Tetragonal YMnCuC2 from first principles

This crystal was modelled from YMnFeC2 (I-4m2) by replacing Fe by Cu.

PBEsol: plane-wave DFT (our DFT code), gave the structure
MACE-MPA-0: machine-learned potential, relaxed for itself
mBEEF: meta-GGA DFT (VASP), relaxed for itself

Computing times, on virtual CPUs of a shared AMD EPYC server
Method | k-points | One run
PBEsol (our DFT code) | 11×11×11 | 36 s on 1 CPU
mBEEF (VASP) | 11×11×11 | not given
MACE-MPA-0 | n/a | under 1 s on 1 CPU
PBEsol+DMFT (w2dynamics) | 16×16×16 | not given
One run is the wall time to compute the 5-atom cell from scratch, at fixed geometry with those k-points, plus any analysis of its bands, orbitals and charges, which differs between methods. DMFT's k-points and times are for primitive cells, which can have fewer atoms, and one run covers its bands and all the iterations of its loop.

The properties listed below are for a state with no moment on Mn. The formation energy's elemental references include diamond-cubic C and antiferromagnetic fcc Mn. mBEEF is a meta-GGA that was fitted to molecules, solids and adsorption together. The density of states is a broadened average over interpolated bands, and can be 20% or more from the value at the Fermi level itself.

data_YMnCuC2
_symmetry_space_group_name_H-M 'I-4m2'
_symmetry_Int_Tables_number 119
_cell_length_a 3.342
_cell_length_b 3.342
_cell_length_c 10.115
_cell_angle_alpha 90
_cell_angle_beta 90
_cell_angle_gamma 90
loop_
_atom_site_label
_atom_site_fract_x
_atom_site_fract_y
_atom_site_fract_z
C1 0 0 0.3557
Mn1 0 0.5 0.25
Cu1 0.5 0 0.25
Y1 0 0 0

Property | Method and value
Formation energy (eV/atom) | PBEsol gives 0.049, MACE-MPA-0 gives 0.013, mBEEF gives 0.202
Volume per atom (Å³) | PBEsol gives 11.30, MACE-MPA-0 gives 11.64, mBEEF gives 11.52
Bulk modulus (GPa) | PBEsol gives 178, MACE-MPA-0 gives 162
Density of states at E_F (states/eV per atom) | PBEsol gives 0.65, mBEEF gives 0.56
Shear modulus (GPa) | PBEsol gives 68, MACE-MPA-0 gives 56
Highest phonon at Γ (cm⁻¹) | PBEsol gives 598, MACE-MPA-0 gives 478

It has no band gap in PBEsol, and the states at the Fermi level are mainly Mn d and Y d. r2SCAN in our DFT code has no result, as its electronic state failed the program's own checks. The hybrid HSE06 in our DFT code has no result, as its electronic state failed the program's own checks. Dynamical mean-field theory (PBEsol+DMFT in w2dynamics; U = 6 eV and J = 0.76 eV on Mn d) describes the paramagnet at 600 K. Such results depend on U and J. The paramagnet is a Fermi liquid. It has a mass enhancement of 1.2 and no large unscreened d moment.

At 0 K, PBEsol finds no imaginary vibration at the zone centre. In PBEsol it is unstable against its elements.